Orthorhombic CoPtNi4Si6 from first principles

The starting structure is that of NiSi (Pmmn), with 1/6 of the Ni replaced by Co and 1/6 of the Ni replaced by Pt in one ordered arrangement.

PBEsol: plane-wave DFT (our DFT code), gave the structure
HSE06: hybrid DFT (our DFT code), at the PBEsol geometry
SevenNet-l3i5: machine-learned potential, relaxed for itself
r2SCAN: meta-GGA DFT (our DFT code), relaxed for itself

Computing times, on virtual CPUs of a shared AMD EPYC server
Method | k-points | One run
PBEsol (our DFT code) | 10×10×2 | 1.7 min on 1 CPU
r2SCAN (our DFT code) | 10×10×2 | 85 s on 1 CPU
HLE17 (VASP) | 10×10×2 | not given
HSE06 (our DFT code) | 10×10×2 | 3 min on 6 CPUs
HSEsol (our DFT code) | 10×10×2 | 80 s on 6 CPUs
SevenNet-l3i5 | n/a | under 1 s on 1 CPU
One run is the wall time to compute the 12-atom cell from scratch, at fixed geometry with those k-points, plus any analysis of its bands, orbitals and charges, which differs between methods.

The properties listed below are for a state with no moment on Co or Ni. HSE06 tends to make a metal's bands too wide and its moments too large, so a GGA is often nearer to measurement. The density of states is a broadened average over interpolated bands, and can be 20% or more from the value at the Fermi level itself.

The crystal is orthorhombic (Pmm2). Its primitive cell in POSCAR format:
CoPtNi4Si6
1.0
3.2267 0 0
0 3.0717 0
0 0 14.2544
Si Co Ni Pt
6 1 4 1
Direct
0 0 0.058
0.5 0.5 0.2813
0 0 0.3858
0.5 0.5 0.6022
0 0 0.7083
0.5 0.5 0.9554
0 0 0.5493
0 0 0.2202
0.5 0.5 0.1192
0.5 0.5 0.4411
0 0 0.8975
0.5 0.5 0.7817

Property | Method and value
Formation energy (eV/atom) | PBEsol gives −0.564, SevenNet-l3i5 gives −0.498, r2SCAN gives −0.422
Volume per atom (Å³) | PBEsol gives 11.77, SevenNet-l3i5 gives 11.93, r2SCAN gives 11.84
Density of states within 0.4 eV of E_F (states/eV per atom) | PBEsol gives 0.25, HSE06 gives 0.14, r2SCAN gives 0.22

It has no band gap in PBEsol. It has none in HSE06 or HSEsol either.